Relaxed structures: SnSiGe2

A uniaxial stress strained SnSiGe2 along [11-20]. Positive strain is tensile. Indices refer to the conventional cell of the ordered crystal (P3m1). The atoms and the rest of the lattice relaxed, so that the only stress is the imposed one.

SnSiGe2 (P3m1), relaxed in PBE:
{"group": "P3m1", "cell": {"a": 4.177, "c": 13.719}, "sites": [["Ge", "1a", 0, 0, 0.3985], ["Ge", "1a", 0, 0, 0.9078], ["Ge", "1c", "2/3", "1/3", 0.6678], ["Ge", "1c", "2/3", "1/3", 0.8502], ["Si", "1a", 0, 0, 0.0842], ["Si", "1b", "1/3", "2/3", 0.3452], ["Sn", "1a", 0, 0, 0.5941], ["Sn", "1b", "1/3", "2/3", 0.1522]]}

SnSiGe2 (P3m1), relaxed in r2SCAN:
{"group": "P3m1", "cell": {"a": 4.126, "c": 13.572}, "sites": [["Ge", "1a", 0, 0, 0.3996], ["Ge", "1a", 0, 0, 0.9073], ["Ge", "1c", "2/3", "1/3", 0.6676], ["Ge", "1c", "2/3", "1/3", 0.8494], ["Si", "1a", 0, 0, 0.0836], ["Si", "1b", "1/3", "2/3", 0.3454], ["Sn", "1a", 0, 0, 0.5948], ["Sn", "1b", "1/3", "2/3", 0.1523]]}

SnSiGe2 (P3m1), -2.4% uniaxial strain along [11-20], relaxed in PBE:
{"group": "Cm", "cell": {"a": 7.29, "b": 4.076, "c": 13.763, "beta": 90.04}, "sites": [["Ge", "2a", 0.0002, 0, 0.0918], ["Ge", "2a", 0.0008, 0, 0.6014], ["Ge", "2a", 0.329, 0, 0.3316], ["Ge", "2a", 0.3304, 0, 0.1501], ["Si", "2a", 0.1699, 0.5, 0.655], ["Si", "2a", 0.4993, 0.5, 0.9163], ["Sn", "2a", 0.0007, 0, 0.4067], ["Sn", "2a", 0.1698, 0.5, 0.8471]]}

SnSiGe2 (P3m1), -2.4% uniaxial strain along [11-20], relaxed in r2SCAN:
{"group": "Cm", "cell": {"a": 7.194, "b": 4.027, "c": 13.615, "beta": 90.01}, "sites": [["Ge", "2a", 0.0008, 0, 0.6002], ["Ge", "2a", 0.3293, 0, 0.3318], ["Ge", "2a", 0.3304, 0, 0.1509], ["Ge", "2a", 0.4999, 0.5, 0.0925], ["Si", "2a", 0.1696, 0.5, 0.6548], ["Si", "2a", 0.4995, 0.5, 0.9168], ["Sn", "2a", 0.0005, 0, 0.4058], ["Sn", "2a", 0.17, 0.5, 0.8472]]}

SnSiGe2 (P3m1), -1.2% uniaxial strain along [11-20], relaxed in PBE:
{"group": "Cm", "cell": {"a": 7.261, "b": 4.127, "c": 13.737, "beta": 90.01}, "sites": [["Ge", "2a", 0.0005, 0, 0.6014], ["Ge", "2a", 0.3313, 0, 0.3319], ["Ge", "2a", 0.3318, 0, 0.15], ["Ge", "2a", 0.4999, 0.5, 0.0921], ["Si", "2a", 0.1682, 0.5, 0.6549], ["Si", "2a", 0.4997, 0.5, 0.9161], ["Sn", "2a", 0.0003, 0, 0.4062], ["Sn", "2a", 0.1683, 0.5, 0.8475]]}

SnSiGe2 (P3m1), -1.2% uniaxial strain along [11-20], relaxed in r2SCAN:
{"group": "Cm", "cell": {"a": 7.168, "b": 4.076, "c": 13.595, "beta": 90.01}, "sites": [["Ge", "2a", 0.0004, 0, 0.6002], ["Ge", "2a", 0.3315, 0, 0.3321], ["Ge", "2a", 0.3319, 0, 0.1508], ["Ge", "2a", 0.5, 0.5, 0.0926], ["Si", "2a", 0.1681, 0.5, 0.6547], ["Si", "2a", 0.4997, 0.5, 0.9166], ["Sn", "2a", 0.0003, 0, 0.4054], ["Sn", "2a", 0.1683, 0.5, 0.8475]]}

SnSiGe2 (P3m1), +1.2% uniaxial strain along [11-20], relaxed in PBE:
{"group": "Cm", "cell": {"a": 7.211, "b": 4.227, "c": 13.698, "beta": 90.01}, "sites": [["Ge", "2a", 0.0006, 0, 0.6016], ["Ge", "2a", 0.1647, 0.5, 0.3325], ["Ge", "2a", 0.1652, 0.5, 0.1497], ["Ge", "2a", 0.4998, 0.5, 0.0923], ["Si", "2a", 0.3349, 0, 0.6547], ["Si", "2a", 0.4999, 0.5, 0.9156], ["Sn", "2a", 0, 0, 0.4056], ["Sn", "2a", 0.335, 0, 0.848]]}

SnSiGe2 (P3m1), +1.2% uniaxial strain along [11-20], relaxed in r2SCAN:
{"group": "Cm", "cell": {"a": 7.123, "b": 4.175, "c": 13.552, "beta": 90.0}, "sites": [["Ge", "2a", 0.0005, 0, 0.6005], ["Ge", "2a", 0.165, 0.5, 0.1504], ["Ge", "2a", 0.1651, 0.5, 0.3326], ["Ge", "2a", 0.4996, 0.5, 0.0928], ["Si", "2a", 0.3348, 0, 0.6545], ["Si", "2a", 0.4998, 0.5, 0.9161], ["Sn", "2a", 0.0004, 0, 0.405], ["Sn", "2a", 0.3349, 0, 0.848]]}

SnSiGe2 (P3m1), +2.4% uniaxial strain along [11-20], relaxed in PBE:
{"group": "Cm", "cell": {"a": 7.183, "b": 4.277, "c": 13.679, "beta": 90.01}, "sites": [["Ge", "2a", 0.0013, 0, 0.6017], ["Ge", "2a", 0.1625, 0.5, 0.3328], ["Ge", "2a", 0.1634, 0.5, 0.1496], ["Ge", "2a", 0.4996, 0.5, 0.0924], ["Si", "2a", 0.3367, 0, 0.6546], ["Si", "2a", 0.4996, 0.5, 0.9154], ["Sn", "2a", 0.0003, 0, 0.4054], ["Sn", "2a", 0.3367, 0, 0.8483]]}

SnSiGe2 (P3m1), +2.4% uniaxial strain along [11-20], relaxed in r2SCAN:
{"group": "Cm", "cell": {"a": 7.097, "b": 4.225, "c": 13.533, "beta": 90.01}, "sites": [["Ge", "2a", 0.0011, 0, 0.6007], ["Ge", "2a", 0.1626, 0.5, 0.3329], ["Ge", "2a", 0.1634, 0.5, 0.1503], ["Ge", "2a", 0.4996, 0.5, 0.0929], ["Si", "2a", 0.3365, 0, 0.6544], ["Si", "2a", 0.4996, 0.5, 0.9158], ["Sn", "2a", 0.0004, 0, 0.4048], ["Sn", "2a", 0.3367, 0, 0.8483]]}

SnSiGe2 (P3m1), +2.4% uniaxial strain along [11-20], other dimensions held, relaxed in PBE:
{"group": "Cm", "cell": {"a": 7.234, "b": 4.277, "c": 13.719, "beta": 90.0}, "sites": [["Ge", "2a", 0.001, 0, 0.3984], ["Ge", "2a", 0.1635, 0.5, 0.6671], ["Ge", "2a", 0.1641, 0.5, 0.8504], ["Ge", "2a", 0.4997, 0.5, 0.9077], ["Si", "2a", 0.3358, 0, 0.3453], ["Si", "2a", 0.4997, 0.5, 0.0847], ["Sn", "2a", 0.0003, 0, 0.5948], ["Sn", "2a", 0.3358, 0, 0.1516]]}

SnSiGe2 (P3m1), +2.4% uniaxial strain along [11-20], other dimensions held, relaxed in r2SCAN:
{"group": "Cm", "cell": {"a": 7.146, "b": 4.225, "c": 13.571, "beta": 90.0}, "sites": [["Ge", "2a", 0.0009, 0, 0.3993], ["Ge", "2a", 0.1638, 0.5, 0.6671], ["Ge", "2a", 0.1641, 0.5, 0.8498], ["Ge", "2a", 0.4995, 0.5, 0.9071], ["Si", "2a", 0.3357, 0, 0.3456], ["Si", "2a", 0.4996, 0.5, 0.0841], ["Sn", "2a", 0.0005, 0, 0.5953], ["Sn", "2a", 0.3358, 0, 0.1516]]}
